Magnetic moments of GdCdZn10 (Imma)

The starting structure is that of EuZn11 (Imma), with Eu replaced by Gd, and the Zn on one of its sites replaced by Cd.

Method
VASP relaxed the atoms and the lattice in PBE+U, with PBE PAW potentials (Zn, Cd, Gd), a 520 eV cutoff, Gaussian smearing of 0.1 eV, U = 6 eV on Gd f and 4×4×4 k-points along the computed cell's own vectors. The spins are collinear and spin–orbit coupling is left out, so no moment has an orbital part. An atom's moment is the part within a sphere round it, so the atoms' moments needn't add up to the cell's. In a test, a search of spin orders like the one below ended with antiparallel spins for three in four known antiferromagnets, and with parallel ones for seven in eight ferromagnets.

Computing times, on virtual CPUs of a shared Intel Xeon server
Method | k-points | Work | Runs | Total CPU time
PBE+U (VASP) | 4×4×4 | 1 cell of 24 atoms, relaxed | 3 | 5.2 h
A total includes any relaxation, mostly from another method's geometry, and further runs for band edges, spin states, other properties or references, whose cells and meshes can differ.

The PBE+U formation energy is against the pure elements, each relaxed by the same method, and has no fitted corrections. In a test on known compounds, such values lay typically 0.05 eV per atom from measured enthalpies, and over 0.18 in one case of ten. It doesn't show whether the crystal is stable against other compounds.

Results
Property | Method and value
Net spin moment of the 24-atom cell | PBE+U gives 14.44 μB
Formation energy | PBE+U gives −0.148 eV/atom
Volume | PBE+U gives 16.80 Å³ per atom

In PBE+U the state given has parallel spins, and no gap or one of under 0.1 eV. Its spins started with sizes of 7 μB on Gd. The crystal was first relaxed from a start with parallel spins, and one other pattern of signs was then tried at that geometry. The first state is the one given. The other had antiparallel spins that cancel, and lay 5 meV per atom of Gd above it. So small a difference leaves the true order open. The relaxation kept the symmetry of the atoms and their starting spins. Any distortions of under 0.02 Å were then averaged out.

Structure
The crystal is orthorhombic (Imma). Its 24-atom cell in JSON:
{"lattice_angstrom": [[-5.3932, 5.3283, 3.5073], [5.3932, -5.3283, 3.5073], [5.3932, 5.3283, -3.5073]], "species": ["Zn", "Zn", "Zn", "Zn", "Zn", "Zn", "Zn", "Zn", "Zn", "Zn", "Zn", "Zn", "Zn", "Zn", "Zn", "Zn", "Zn", "Zn", "Zn", "Zn", "Cd", "Cd", "Gd", "Gd"], "fractional": [[0.4027, 0.6527, 0.75], [0.5973, 0.3473, 0.25], [0.5, 0.0, 0.0], [0.5, 0.5, 0.5], [0.6226, 0.0458, 0.3315], [0.2143, 0.0458, 0.9232], [0.0543, 0.6349, 0.8423], [0.2926, 0.6349, 0.0806], [0.6226, 0.2912, 0.5768], [0.2143, 0.2912, 0.1685], [0.0543, 0.212, 0.4194], [0.2926, 0.212, 0.6577], [0.3774, 0.9542, 0.6685], [0.7857, 0.9542, 0.0768], [0.9457, 0.3651, 0.1577], [0.7074, 0.3651, 0.9194], [0.3774, 0.7088, 0.4232], [0.7857, 0.7088, 0.8315], [0.9457, 0.788, 0.5806], [0.7074, 0.788, 0.3423], [0.0, 0.5, 0.5], [0.5, 0.5, 0.0], [0.1218, 0.8718, 0.25], [0.8782, 0.1282, 0.75]]}

Spin moments in μB, in the same order of atoms:
PBE+U: −0.01 −0.01 −0.01 −0.01 0.00 0.00 0.00 0.00 0.00 0.00 0.00 0.00 0.00 0.00 0.00 0.00 0.00 0.00 0.00 0.00 −0.01 −0.01 6.95 6.95